Relaxed structures: CaHf4S8

In CaHf4S8, one Hf atom in 8 (site 1 of 2) was replaced by Nb, Mo or W. All runs used one cell of 26 atoms, in which the atoms and the lattice relaxed.

CaHf4S8 (R-3m), relaxed in PBEsol:
{"group": "R-3m", "cell": {"a": 7.12, "c": 19.827}, "sites": [["Ca", "3a", 0, 0, 0], ["Hf", "3b", 0, 0, 0.5], ["Hf", "9d", 0, 0.5, 0.5], ["S", "6c", 0, 0, 0.2407], ["S", "18h", 0.0042, 0.5021, 0.2426]]}

Nb substituting for Hf (site 1 of 2) in CaHf4S8 (R-3m), 1 in 8, relaxed in PBEsol:
{"group": "R-3m", "cell": {"a": 7.073, "c": 39.664}, "sites": [["Ca", "6c", 0, 0, 0.2516], ["Hf", "3b", 0, 0, 0.5], ["Hf", "9d", 0, 0.5, 0.5], ["Hf", "9e", 0, 0.5, 0], ["Nb", "3a", 0, 0, 0], ["S", "6c", 0, 0, 0.1294], ["S", "6c", 0, 0, 0.3706], ["S", "18h", 0.0039, 0.502, 0.1285], ["S", "18h", 0.0088, 0.5044, 0.6287]]}

Nb substituting for Hf (site 1 of 2) in CaHf4S8 (R-3m), 1 in 8, relaxed in r2SCAN:
{"group": "R-3m", "cell": {"a": 7.184, "c": 39.979}, "sites": [["Ca", "6c", 0, 0, 0.2517], ["Hf", "3b", 0, 0, 0.5], ["Hf", "9d", 0, 0.5, 0.5], ["Hf", "9e", 0, 0.5, 0], ["Nb", "3a", 0, 0, 0], ["S", "6c", 0, 0, 0.1302], ["S", "6c", 0, 0, 0.3699], ["S", "18h", 0.0025, 0.5013, 0.1291], ["S", "18h", 0.0061, 0.503, 0.6293]]}

Mo substituting for Hf (site 1 of 2) in CaHf4S8 (R-3m), 1 in 8, spin-polarized, relaxed in PBEsol:
{"group": "R-3m", "cell": {"a": 7.052, "c": 39.647}, "sites": [["Ca", "6c", 0, 0, 0.252], ["Hf", "3b", 0, 0, 0.5], ["Hf", "9d", 0, 0.5, 0.5], ["Hf", "9e", 0, 0.5, 0], ["Mo", "3a", 0, 0, 0], ["S", "6c", 0, 0, 0.1293], ["S", "6c", 0, 0, 0.3707], ["S", "18h", 0.0039, 0.502, 0.1284], ["S", "18h", 0.0119, 0.5059, 0.6291]]}

Mo substituting for Hf (site 1 of 2) in CaHf4S8 (R-3m), 1 in 8, spin-polarized, relaxed in r2SCAN (doubtful):
{"group": "R-3m", "cell": {"a": 7.196, "c": 39.987}, "sites": [["Ca", "6c", 0, 0, 0.2508], ["Hf", "3b", 0, 0, 0.5], ["Hf", "9d", 0, 0.5, 0.5], ["Hf", "9e", 0, 0.5, 0], ["Mo", "3a", 0, 0, 0], ["S", "6c", 0, 0, 0.1302], ["S", "6c", 0, 0, 0.3698], ["S", "18h", 0.0027, 0.5014, 0.1292], ["S", "18h", 0.0056, 0.5028, 0.6297]]}

W substituting for Hf (site 1 of 2) in CaHf4S8 (R-3m), 1 in 8, relaxed in PBEsol:
26
Lattice="-7.0446 -0.0075 -0.0084 3.5288 6.1121 0 3.5085 2.0491 -13.1512" pbc="T T T"
S -0.055 4.01 -11.352
S 3.468 4.036 -11.383
S 1.731 7.054 -11.387
S 5.212 7.058 -11.382
Hf -1.818 2.99 -9.872
Hf 1.706 2.994 -9.867
Hf -0.052 6.046 -9.871
Hf 3.468 6.048 -9.867
S -3.58 1.97 -8.391
S -0.058 1.951 -8.352
S -1.836 5.038 -8.355
S 1.726 5.041 -8.351
Ca -0.064 4.01 -6.469
S 0.118 6.235 -4.905
S 1.86 3.041 -4.773
S 3.586 6.241 -4.77
S -1.862 3.123 -4.648
W -3.597 1.92 -3.296
Hf 0.009 2.148 -3.259
Hf 1.841 5.165 -3.324
Hf -1.6 5.38 -3.296
S -3.423 4.024 -1.944
S -1.839 1.103 -1.809
S 0.069 4.197 -1.813
S -5.248 1.183 -1.687
Ca 3.49 6.033 -0.114

W substituting for Hf (site 1 of 2) in CaHf4S8 (R-3m), 1 in 8, relaxed in r2SCAN:
26
Lattice="-7.1531 0.0001 -0.0029 3.5764 6.1946 0 3.5708 2.0681 -13.2825" pbc="T T T"
S 3.526 4.079 -11.469
S 1.752 7.155 -11.47
S 5.302 7.154 -11.468
S -0.049 4.066 -11.43
Hf -1.839 3.034 -9.967
Hf 1.739 3.034 -9.964
Hf -0.049 6.13 -9.964
Hf 3.525 6.128 -9.964
S -3.627 2.002 -8.501
S -0.051 1.985 -8.46
S -1.853 5.106 -8.461
S 1.75 5.104 -8.459
Ca -0.064 4.062 -6.527
S 0.118 6.299 -4.928
S 1.875 3.08 -4.792
S 3.635 6.325 -4.787
S -1.875 3.167 -4.676
Hf 1.874 5.228 -3.353
W -3.662 1.933 -3.324
Hf 0 2.18 -3.293
Hf -1.621 5.469 -3.324
S -3.486 4.098 -1.972
S -1.86 1.107 -1.854
S 0.07 4.254 -1.859
S -5.347 1.195 -1.721
Ca 3.535 6.113 -0.118
